Ta2Ru2PtCo3 (C2/m)

This crystal was built from Ta2Ru2RhCo3 (C2/m; itself made from TaCo3 by substitution) by replacing Rh by Pt.

PBEsol: plane-wave DFT (VASP), gave the structure
MACE-MPA-0: machine-learned potential, relaxed for itself
r2SCAN: meta-GGA DFT (VASP), at the PBEsol geometry

Computing times, on virtual CPUs of a shared server
Method | k-points | One run
PBEsol (VASP) | 9×9×9 | 93 s on 8 CPUs
r2SCAN (VASP) | 9×9×9 | 4.6 min on 16 CPUs
MACE-MPA-0 | n/a | under 1 s on 1 CPU
One run is the wall time to compute the 8-atom cell from scratch, at fixed geometry with those k-points, plus any analysis of its bands, orbitals and charges, which differs between methods.

The density of states is a broadened average over interpolated bands, and can be 20% or more from the value at the Fermi level itself. The properties listed below are for a state with no moment on Co. The k-mesh alone can make changes of about 3% in the density of states, so its trend here is hardly resolved.

The crystal is monoclinic (C2/m). Its primitive cell in extended XYZ format, in Å:
8
Lattice="4.5305 -2.6808 -0.0245 4.5305 2.6808 -0.0245 -3.0438 0 4.3791" pbc="T T T"
Co 2.265 -1.34 -0.012
Co 2.265 1.34 -0.012
Co -1.522 0 2.19
Ru 0.743 1.34 2.177
Ru 0.743 -1.34 2.177
Pt 4.53 0 -0.025
Ta 0 0 0
Ta 3.009 0 2.165

Method | Formation energy (eV/atom) | Volume per atom (Å³) | Bulk modulus (GPa) | Density of states at E_F (states/eV per atom)
PBEsol | −0.293 | 13.25 | n/a | 0.98
MACE-MPA-0 | −0.276 | 13.85 | 263 | n/a
r2SCAN | n/a | n/a | n/a | 0.80

It has no band gap in PBEsol, and the states at the Fermi level are mainly Co d and Ru d.

At 0 K, MACE-MPA-0 finds no imaginary vibration in a supercell of 64 atoms.